Pd3Rh4PtAg4 (Cm)

Pd3Rh4PtAg4 was built from Pt2Ag (P-3m1) by making a 1 + 1 superlattice of Pt and Rh (11-20) planes ({110} on the underlying cubic axes), then replacing 75% of the Pt by Pd in an ordered pattern.

Method
Our DFT code relaxed the cell in r2SCAN, with our DFT code's soft PAW datasets, plane waves to 500 eV, Gaussian smearing of 0.1 eV. A copy was also relaxed with the hybrid HSE06 (our DFT code) and PBEsol (our DFT code).

Computing times, on virtual CPUs of a shared AMD EPYC server
Method | k-points | One run
r2SCAN (our DFT code) | 6×6×6 | 5 min on 1 CPU
r2SCAN (VASP) | 6×6×6 | not given
PBEsol (our DFT code) | 6×6×6 | 3.1 min on 1 CPU
HSE06 (our DFT code) | 6×6×6 | 2.6 min on 12 CPUs
One run is the wall time to compute the 12-atom cell from scratch, at fixed geometry with those k-points, plus any analysis of its bands, orbitals and charges, which differs between methods.

HSE06 tends to make a metal's bands too wide and its moments too large, so a GGA is often nearer to measurement. The density of states is a broadened average over interpolated bands, and can be 20% or more from the value at the Fermi level itself.

Properties
Formation energy (eV/atom): r2SCAN gives 0.116, HSE06 gives 0.125, PBEsol gives 0.121
Volume per atom (Å³): r2SCAN gives 15.24, HSE06 gives 15.29, PBEsol gives 14.86
Bulk modulus (GPa): PBEsol gives 197
Density of states within 0.4 eV of E_F (states/eV per atom): r2SCAN gives 1.22, HSE06 gives 0.77, PBEsol gives 1.25
Shear modulus (GPa): PBEsol gives 73
Debye temperature from elasticity (K): PBEsol gives 327

It has no band gap in r2SCAN, and the states at the Fermi level are mainly Rh d and Pd d. It has none in HSE06 either.

Stability
At 0 K, PBEsol finds no imaginary vibration at the zone centre. In r2SCAN it is unstable against its elements.

Structure
The crystal is monoclinic, Cm (No. 8), with a = 9.571 Å, b = 5.529 Å, c = 8.391 Å, β = 124.6°. Its sites are Ag 4b (0.250, 0.249, 0.000), 2a (0.500, 0, 0.001), 2a (0.998, 0, 0.997); Rh 4b (0.245, 0.249, 0.650), 4b (0.254, 0.248, 0.347); Pd 2a (0.504, 0, 0.669), 2a (0.003, 0, 0.665), 2a (0.996, 0, 0.332); Pt 2a (0.500, 0, 0.341).